Relaxed structures: AgPAsI

Films of AgPAsI with (110) faces were cut to different thicknesses. Each has the bulk's composition, and bare surfaces. Indices refer to the conventional cell of the ordered crystal (Pmm2). The in-plane lattice was held at the bulk's, and all atoms relaxed.

AgPAsI (Pmm2), relaxed in PBEsol (GPAW):
{"group": "Pmm2", "cell": {"a": 3.445, "b": 4.375, "c": 6.098}, "sites": [["Ag", "1c", 0.5, 0, 0.2414], ["As", "1b", 0, 0.5, 0.3099], ["I", "1c", 0.5, 0, 0.763], ["P", "1b", 0, 0.5, 0.6857]]}

The (110) surface of AgPAsI (Pmm2), 5.5 Å film, relaxed in PBEsol (GPAW):
8
Lattice="6.0977 0 0 0 5.5657 0 0 0 15.7416" pbc="T T F"
I 1.33 4.724 6.22
P 2.08 1.602 6.262
As 4.218 1.298 6.586
Ag 4.567 4.049 6.749
Ag 4.567 2.522 8.993
As 4.218 5.272 9.155
I 1.33 1.846 9.522
P 2.08 4.968 9.48

The (110) surface of AgPAsI (Pmm2), 8.2 Å film, relaxed in PBEsol (GPAW):
12
Lattice="6.0977 0 0 0 5.5657 0 0 0 18.4833" pbc="T T F"
I 1.34 4.696 6.002
P 2.228 1.564 6.124
As 4.308 1.182 6.678
Ag 4.674 3.812 6.928
I 1.348 2.145 9.242
Ag 4.489 2.145 9.242
P 1.709 4.928 9.242
As 3.942 4.928 9.242
Ag 4.674 0.478 11.555
As 4.308 3.107 11.806
P 2.228 2.726 12.36
I 1.34 5.16 12.481

The (110) surface of AgPAsI (Pmm2), 11.0 Å film, relaxed in PBEsol (GPAW) (doubtful: the cells may differ in a second way, such as a distortion that only some of them made, so their differences needn't come from the stated change):
16
Lattice="6.0977 0 0 0 5.5657 0 0 0 21.2249" pbc="T T F"
I 1.772 3.963 5.444
P 2.195 0.77 6.31
As 4.327 0.458 7.033
Ag 4.065 3.114 7.039
I 1.333 1.969 8.652
As 4.199 4.636 9.344
Ag 4.597 1.78 9.438
P 1.902 4.451 9.743
P 1.902 3.124 11.482
Ag 4.597 0.23 11.787
As 4.199 2.939 11.88
I 1.333 0.04 12.573
As 4.327 1.552 14.192
Ag 4.065 4.461 14.186
P 2.195 1.239 14.915
I 1.772 3.612 15.781
